Relaxed structures: MgZn3O4

In MgZn3O4, one Zn atom in 12 (site 1 of 2) was replaced by Al, Mn or Cu. All runs used one cell of 32 atoms, in which the atoms and the lattice relaxed.

Al substituting for Zn (site 1 of 2) in MgZn3O4 (Amm2), 1 in 12, relaxed in PBE (VASP):
{"group": "Imm2", "cell": {"a": 7.959, "b": 13.156, "c": 7.867}, "sites": [["Al", "2a", 0, 0, 0.8245], ["Mg", "2a", 0, 0, 0.1833], ["Mg", "2b", 0, 0.5, 0.1789], ["Mg", "4d", 0, 0.2499, 0.1821], ["O", "4c", 0.1686, 0, 0.9827], ["O", "4c", 0.1818, 0.5, 0.0031], ["O", "4d", 0, 0.1134, 0.6974], ["O", "4d", 0, 0.1246, 0.319], ["O", "4d", 0, 0.3745, 0.68], ["O", "4d", 0, 0.3757, 0.3148], ["O", "8e", 0.1819, 0.25, 0.0049], ["Zn", "2b", 0, 0.5, 0.8185], ["Zn", "4d", 0, 0.2499, 0.8195], ["Zn", "8e", 0.1804, 0.3744, 0.4952], ["Zn", "8e", 0.1816, 0.1246, 0.4994]]}

Mn substituting for Zn (site 1 of 2) in MgZn3O4 (Amm2), 1 in 12, spin-polarized, relaxed in PBE (VASP):
{"group": "Imm2", "cell": {"a": 7.924, "b": 13.207, "c": 7.93}, "sites": [["Mg", "2a", 0, 0, 0.8186], ["Mg", "2b", 0, 0.5, 0.8178], ["Mg", "4d", 0, 0.2498, 0.8193], ["Mn", "2b", 0, 0.5, 0.1844], ["O", "4c", 0.1823, 0, 0.996], ["O", "4c", 0.1826, 0.5, 0.9941], ["O", "4d", 0, 0.1244, 0.316], ["O", "4d", 0, 0.125, 0.684], ["O", "4d", 0, 0.3717, 0.3205], ["O", "4d", 0, 0.3748, 0.6853], ["O", "8e", 0.1814, 0.2504, 0.997], ["Zn", "2a", 0, 0, 0.18], ["Zn", "4d", 0, 0.2492, 0.1808], ["Zn", "8e", 0.1801, 0.125, 0.5009], ["Zn", "8e", 0.1811, 0.3744, 0.504]]}

Cu substituting for Zn (site 1 of 2) in MgZn3O4 (Amm2), 1 in 12, spin-polarized, relaxed in PBE (VASP):
{"group": "Imm2", "cell": {"a": 7.948, "b": 13.077, "c": 7.942}, "sites": [["Cu", "2a", 0, 0, 0.8207], ["Mg", "2a", 0, 0, 0.1823], ["Mg", "2b", 0, 0.5, 0.179], ["Mg", "4d", 0, 0.2502, 0.1799], ["O", "4c", 0.1798, 0.5, 0.001], ["O", "4c", 0.1824, 0, 0.0105], ["O", "4d", 0, 0.122, 0.6801], ["O", "4d", 0, 0.1257, 0.3169], ["O", "4d", 0, 0.373, 0.6828], ["O", "4d", 0, 0.3753, 0.3162], ["O", "8e", 0.1808, 0.2498, 0.0025], ["Zn", "2b", 0, 0.5, 0.8168], ["Zn", "4d", 0, 0.2475, 0.8192], ["Zn", "8e", 0.18, 0.3755, 0.4979], ["Zn", "8e", 0.1808, 0.1246, 0.4966]]}
